Crystal record: Ni2Ga2Pb (P-3m1)

Ni2Ga2Pb was modelled from Ni2Ga2Ge (P-3m1) by replacing Ge by Si, then replacing Si by Pb.

Method
Structure relaxed by r2SCAN in our DFT code. Relaxed separately: the hybrid HSE06 (our DFT code) and PBEsol (our DFT code).

Computing times, on virtual CPUs of a shared AMD EPYC server
Method | k-points | One run
r2SCAN (our DFT code) | 11×11×8 | 44 s on 1 CPU
r2SCAN (VASP) | 11×11×8 | not given
PBEsol (our DFT code) | 11×11×8 | 36 s on 1 CPU
SCAN+rVV10 (VASP) | 11×11×8 | not given
r2SCAN (our DFT code, second run) | 11×11×8 | 22 s on 1 CPU
HSE06 (our DFT code) | 9×9×7 | 51 s on 6 CPUs
RPA@r2SCAN (VASP) | n/a | not given
PBEsol+DMFT (w2dynamics) | 14×14×10 | not given
One run is the wall time to compute the 5-atom cell from scratch, at fixed geometry with those k-points, plus any analysis of its bands, orbitals and charges, which differs between methods. The RPA's time for a cell covers about twenty starts of its program, on the primitive cell and several k-meshes, which count as one run. DMFT's k-points and times are for primitive cells, which can have fewer atoms, and one run covers its bands and all the iterations of its loop.

A machine-learned potential finds that this structure, once disturbed, distorts and gains at least 64 meV per atom. The properties listed below are for a state with no moment on Ni. HSE06 tends to make a metal's bands too wide and its moments too large, so a GGA is often nearer to measurement. The density of states is a broadened average over interpolated bands, and can be 20% or more from the value at the Fermi level itself.

Structure
The crystal is trigonal (P-3m1). Its primitive cell in POSCAR format:
Ni2Ga2Pb
1.0
2.19 -3.7932 0
2.19 3.7932 0
0 0 4.8564
Ni Ga Pb
2 2 1
Direct
0.6667 0.3333 0.1451
0.3333 0.6667 0.8549
0.6667 0.3333 0.6308
0.3333 0.6667 0.3692
0 0 0

Properties
Property | Method and value
Formation energy (eV/atom) | r2SCAN gives −0.073, HSE06 gives −0.149, PBEsol gives −0.110
Volume per atom (Å³) | r2SCAN gives 16.14, HSE06 gives 16.12, PBEsol gives 15.97
Bulk modulus (GPa) | HSE06 gives 106, PBEsol gives 109
Density of states at E_F (states/eV per atom) | r2SCAN gives 0.26, HSE06 gives 0.18, PBEsol gives 0.29
Shear modulus (GPa) | HSE06 gives 31, PBEsol gives 29
Debye temperature from elasticity (K) | HSE06 gives 239, PBEsol gives 232

It has no band gap in r2SCAN. It has none in HSE06 either. Dynamical mean-field theory (PBEsol+DMFT in w2dynamics; U = 8.5 eV and J = 0.93 eV on Ni d) describes the paramagnet at 600 K. Such results depend on U and J. The paramagnet is a Fermi liquid. It has a mass enhancement of 1.2 and no large unscreened d moment.

Stability
At 0 K, r2SCAN finds no imaginary vibration at the zone centre, though the machine-learned potential PET-OMat-S finds it unstable, with imaginary vibration in a supercell of 40 atoms (down to 37i cm⁻¹). The RPA's numerical error is about 5 meV per atom in a crystal with a clear gap and 15 in one without, or at times three times that, so it doesn't resolve smaller differences. Its formation energies count from magnetic elements whose own energies can be 0.1 to 0.2 eV per atom off. In RPA@r2SCAN (VASP), at the r2SCAN geometry, this crystal's formation energy from the elements is −0.114 eV/atom.